Relaxed structures: Mg2Zn3O5

Hydrostatic pressure was applied to Mg2Zn3O5. The atoms and the lattice relaxed at each pressure.

Mg2Zn3O5 (I-4m2), relaxed in PBE (VASP):
{"group": "I-4m2", "cell": {"a": 3.283, "c": 22.823}, "sites": [["Mg", "4e", 0, 0, 0.4002], ["O", "2d", 0, 0.5, 0.75], ["O", "4f", 0, 0.5, 0.1486], ["O", "4f", 0, 0.5, 0.5509], ["Zn", "2a", 0, 0, 0], ["Zn", "4e", 0, 0, 0.1994]]}

Mg2Zn3O5 (I-4m2), at 3 GPa, relaxed in PBE (VASP):
{"group": "I-4m2", "cell": {"a": 3.26, "c": 22.611}, "sites": [["Mg", "4e", 0, 0, 0.0997], ["O", "2c", 0, 0.5, 0.25], ["O", "4f", 0, 0.5, 0.0509], ["O", "4f", 0, 0.5, 0.6486], ["Zn", "2b", 0, 0, 0.5], ["Zn", "4e", 0, 0, 0.3006]]}

Mg2Zn3O5 (I-4m2), at 6 GPa, relaxed in PBE (VASP):
{"group": "I-4m2", "cell": {"a": 3.24, "c": 22.403}, "sites": [["Mg", "4e", 0, 0, 0.0997], ["O", "2c", 0, 0.5, 0.25], ["O", "4f", 0, 0.5, 0.0509], ["O", "4f", 0, 0.5, 0.6485], ["Zn", "2b", 0, 0, 0.5], ["Zn", "4e", 0, 0, 0.3007]]}

Mg2Zn3O5 (I-4m2), at 12 GPa, relaxed in PBE (VASP):
{"group": "I-4m2", "cell": {"a": 3.21, "c": 21.985}, "sites": [["Mg", "4e", 0, 0, 0.0997], ["O", "2c", 0, 0.5, 0.25], ["O", "4f", 0, 0.5, 0.051], ["O", "4f", 0, 0.5, 0.6484], ["Zn", "2b", 0, 0, 0.5], ["Zn", "4e", 0, 0, 0.3008]]}
